Computed properties of InGa2AlO5S (Cm)

This crystal was modelled from Ga3AlO5S (Cm; itself made from Ga2O3 by substitution) by replacing 33.3% of the Ga by In in an ordered pattern.

VASP relaxed the cell in PBEsol, with PBE PAW potentials (O, Al, S, Ga_d, In_d), a 520 eV cutoff, Gaussian smearing of 0.02 eV. That geometry also served for G0W0@PBE (VASP). A copy was also relaxed with the machine-learned potential MACE-MPA-0.

Computing times, on virtual CPUs of a shared server
Method | k-points | One run
PBEsol (VASP) | 9×5×9 | not given
mBJ (VASP) | 9×5×9 | not given
PBE0@PBE (GPAW) | 5×3×5 | 19 min on 4 CPUs
G0W0@PBE (VASP) | 4×2×4 | not given
MACE-MPA-0 | n/a | under 1 s on 1 CPU
One run is the wall time to compute the 10-atom cell from scratch, at fixed geometry with those k-points, plus any analysis of its bands, orbitals and charges, which differs between methods.

The G0W0@PBE gap is rough, as its k-mesh is coarse. The formation energy's elemental references include the S8 molecule.

The crystal is monoclinic, Cm (No. 8), with a = 11.577 Å, b = 3.235 Å, c = 6.284 Å, β = 98.8°. Its sites are O 2a (0.5118, 0, 0.676), 2a (0.4692, 0, 0.212), 2a (0.8357, 0, 0.461), 2a (0.1866, 0, 0.627), 2a (0.8815, 0, 0.861); Al 2a (0.3493, 0, 0.657); S 2a (0.1927, 0, 0.111); In 2a (0.6353, 0, 0.405); Ga 2a (0.8793, 0, 0.172), 2a (0.0587, 0, 0.818).

Band gap (eV): PBEsol gives 0.95, G0W0@PBE gives 2.53
Formation energy (eV/atom): PBEsol gives −1.868, MACE-MPA-0 gives −1.910
Volume per atom (Å³): PBEsol gives 11.63, MACE-MPA-0 gives 11.89
Bulk modulus (GPa): MACE-MPA-0 gives 143
Harmonic-mean electron mass (m_e): PBEsol gives 0.205

In PBEsol the gap is indirect; the valence edge is mainly S p; the conduction edge is mainly Ga s, O s and In s.

At 0 K, MACE-MPA-0 finds no imaginary vibration in a supercell of 20 atoms.